Relaxed structures: Zr2CoPt3Si4

One point defect at a time was put into Zr2CoPt3Si4: Si vacancy (site 2 of 3); Zr vacancy. The perfect cell has 40 atoms. Its lattice was held, and the atoms relaxed.

Zr2CoPt3Si4 (P-4m2), spin-polarized, relaxed in PBEsol:
{"group": "P-4m2", "cell": {"a": 3.792, "c": 10.613}, "sites": [["Co", "1a", 0, 0, 0], ["Pt", "1b", 0.5, 0.5, 0], ["Pt", "2g", 0, 0.5, 0.6427], ["Si", "1c", 0.5, 0.5, 0.5], ["Si", "1d", 0, 0, 0.5], ["Si", "2g", 0, 0.5, 0.8651], ["Zr", "2g", 0, 0.5, 0.2183]]}

A neutral Si vacancy (site 2 of 3) in Zr2CoPt3Si4 (P-4m2), 40-atom cell, spin-polarized, relaxed in PBEsol:
{"group": "I-4m2", "cell": {"a": 7.585, "c": 21.226}, "sites": [["Co", "2a", 0, 0, 0], ["Co", "2b", 0, 0, 0.5], ["Co", "4f", 0, 0.5, 0.5001], ["Pt", "8g", 0.2498, 0.2498, 0.5], ["Pt", "8i", 0, 0.2515, 0.3212], ["Pt", "8i", 0, 0.2518, 0.8216], ["Si", "2c", 0, 0.5, 0.25], ["Si", "4e", 0, 0, 0.2499], ["Si", "8h", 0.244, 0.256, 0.75], ["Si", "8i", 0, 0.25, 0.4322], ["Si", "8i", 0, 0.2517, 0.9324], ["Zr", "8i", 0, 0.2499, 0.6115], ["Zr", "8i", 0, 0.2515, 0.1107]]}

A neutral Zr vacancy in Zr2CoPt3Si4 (P-4m2), 40-atom cell, spin-polarized, relaxed in PBEsol:
39
Lattice="0 7.5848 0 -7.5848 0 0 3.7924 3.7924 10.6129" pbc="T T T"
Co -3.792 3.8 0.006
Pt -5.678 5.689 0.015
Pt -1.907 5.689 0.015
Co -3.792 7.577 0.006
Si -5.773 3.743 1.437
Si -1.812 3.743 1.437
Si -5.773 7.634 1.437
Si -1.812 7.634 1.437
Zr -3.792 1.896 2.337
Zr -3.792 5.689 2.252
Zr 0 5.689 2.35
Pt -5.654 3.829 3.799
Pt -1.931 3.829 3.799
Pt -5.654 7.549 3.799
Pt -1.931 7.549 3.799
Si -5.657 1.896 5.277
Si -1.928 1.896 5.277
Si 0 3.826 5.282
Si 0 7.552 5.282
Si -3.792 3.767 5.351
Si -1.87 5.689 5.353
Si 1.87 5.689 5.353
Si -3.792 7.61 5.351
Pt -3.792 5.689 6.813
Pt 0 9.481 6.763
Pt 0 5.689 6.86
Pt -3.792 9.481 6.853
Zr -1.897 3.788 8.272
Zr 1.897 3.788 8.272
Zr -1.897 7.589 8.272
Zr 1.897 7.589 8.272
Si -3.792 5.689 9.19
Si 0 5.689 9.2
Si -3.792 9.481 9.196
Si 0 9.481 9.163
Pt -1.88 5.689 10.608
Pt 1.88 5.689 10.608
Co -3.792 7.617 10.572
Co -3.792 11.345 10.572
